Relaxed structures: Mn2FeCo2Ni7

In Mn2FeCo2Ni7, one Mn atom in 8 (next to 12 Ni) was replaced by Li or Re. All runs used one cell of 48 atoms, in which the atoms and the lattice relaxed.

Mn2FeCo2Ni7 (P4mm), spin-polarized, relaxed in r2SCAN:
{"group": "P4mm", "cell": {"a": 3.508, "c": 10.846}, "sites": [["Co", "2c", 0, 0.5, 0.171], ["Fe", "1a", 0, 0, 0.3361], ["Mn", "1a", 0, 0, 0.6659], ["Mn", "1a", 0, 0, 0.9968], ["Ni", "1b", 0.5, 0.5, 0.3393], ["Ni", "1b", 0.5, 0.5, 0.6646], ["Ni", "1b", 0.5, 0.5, 0.9966], ["Ni", "2c", 0, 0.5, 0.4983], ["Ni", "2c", 0, 0.5, 0.831]]}

Li substituting for Mn (next to 12 Ni) in Mn2FeCo2Ni7 (P4mm), 1 in 8, spin-polarized, relaxed in r2SCAN:
{"group": "I4mm", "cell": {"a": 7.001, "c": 21.675}, "sites": [["Co", "8d", 0, 0.2496, 0.9144], ["Co", "8d", 0, 0.2501, 0.4147], ["Fe", "2a", 0, 0, 0.3312], ["Fe", "2a", 0, 0, 0.8314], ["Fe", "4b", 0, 0.5, 0.3314], ["Li", "2a", 0, 0, 0.1675], ["Mn", "2a", 0, 0, 0.002], ["Mn", "2a", 0, 0, 0.5023], ["Mn", "2a", 0, 0, 0.6671], ["Mn", "4b", 0, 0.5, 0.0022], ["Mn", "4b", 0, 0.5, 0.167], ["Ni", "8c", 0.248, 0.248, 0.1676], ["Ni", "8c", 0.2495, 0.2495, 0.3302], ["Ni", "8c", 0.2498, 0.2498, 0.0019], ["Ni", "8d", 0, 0.2484, 0.085], ["Ni", "8d", 0, 0.2493, 0.2503], ["Ni", "8d", 0, 0.2504, 0.7504], ["Ni", "8d", 0, 0.2507, 0.5849]]}

Li substituting for Mn (next to 12 Ni) in Mn2FeCo2Ni7 (P4mm), 1 in 8, spin-polarized, relaxed in PBEsol:
{"group": "I4mm", "cell": {"a": 6.978, "c": 20.936}, "sites": [["Co", "8d", 0, 0.2496, 0.4159], ["Co", "8d", 0, 0.25, 0.9157], ["Fe", "2a", 0, 0, 0.3343], ["Fe", "2a", 0, 0, 0.835], ["Fe", "4b", 0, 0.5, 0.3343], ["Li", "2a", 0, 0, 0.1671], ["Mn", "2a", 0, 0, 0.4991], ["Mn", "2a", 0, 0, 0.6666], ["Mn", "2a", 0, 0, 0.9995], ["Mn", "4b", 0, 0.5, 0.1666], ["Mn", "4b", 0, 0.5, 0.4996], ["Ni", "8c", 0.2495, 0.2495, 0.167], ["Ni", "8c", 0.2498, 0.2498, 0.0001], ["Ni", "8c", 0.25, 0.25, 0.3329], ["Ni", "8d", 0, 0.2496, 0.083], ["Ni", "8d", 0, 0.25, 0.7508], ["Ni", "8d", 0, 0.2503, 0.2509], ["Ni", "8d", 0, 0.2503, 0.583]]}

Re substituting for Mn (next to 12 Ni) in Mn2FeCo2Ni7 (P4mm), 1 in 8, spin-polarized, relaxed in r2SCAN:
{"group": "I4mm", "cell": {"a": 7.035, "c": 21.645}, "sites": [["Co", "8d", 0, 0.2498, 0.9141], ["Co", "8d", 0, 0.2503, 0.4147], ["Fe", "2a", 0, 0, 0.3338], ["Fe", "2a", 0, 0, 0.8325], ["Fe", "4b", 0, 0.5, 0.3334], ["Mn", "2a", 0, 0, 0.0003], ["Mn", "2a", 0, 0, 0.5013], ["Mn", "2a", 0, 0, 0.6669], ["Mn", "4b", 0, 0.5, 0.0006], ["Mn", "4b", 0, 0.5, 0.1671], ["Ni", "8c", 0.2493, 0.2493, 0.1678], ["Ni", "8c", 0.2495, 0.2495, 0.3303], ["Ni", "8c", 0.2499, 0.2499, 0.0017], ["Ni", "8d", 0, 0.2489, 0.2507], ["Ni", "8d", 0, 0.2494, 0.0845], ["Ni", "8d", 0, 0.25, 0.751], ["Ni", "8d", 0, 0.2501, 0.5843], ["Re", "2a", 0, 0, 0.1666]]}

Re substituting for Mn (next to 12 Ni) in Mn2FeCo2Ni7 (P4mm), 1 in 8, spin-polarized, relaxed in PBEsol:
{"group": "I4mm", "cell": {"a": 7.004, "c": 21.019}, "sites": [["Co", "8d", 0, 0.2495, 0.915], ["Co", "8d", 0, 0.2501, 0.4154], ["Fe", "2a", 0, 0, 0.3361], ["Fe", "2a", 0, 0, 0.8347], ["Fe", "4b", 0, 0.5, 0.3358], ["Mn", "2a", 0, 0, 0.4993], ["Mn", "2a", 0, 0, 0.6668], ["Mn", "2a", 0, 0, 0.9985], ["Mn", "4b", 0, 0.5, 0.1668], ["Mn", "4b", 0, 0.5, 0.4986], ["Ni", "8c", 0.2492, 0.2492, 0.1672], ["Ni", "8c", 0.2498, 0.2498, 0.0001], ["Ni", "8c", 0.2499, 0.2499, 0.3327], ["Ni", "8d", 0, 0.2494, 0.0832], ["Ni", "8d", 0, 0.2495, 0.251], ["Ni", "8d", 0, 0.2501, 0.583], ["Ni", "8d", 0, 0.2502, 0.7512], ["Re", "2a", 0, 0, 0.1667]]}
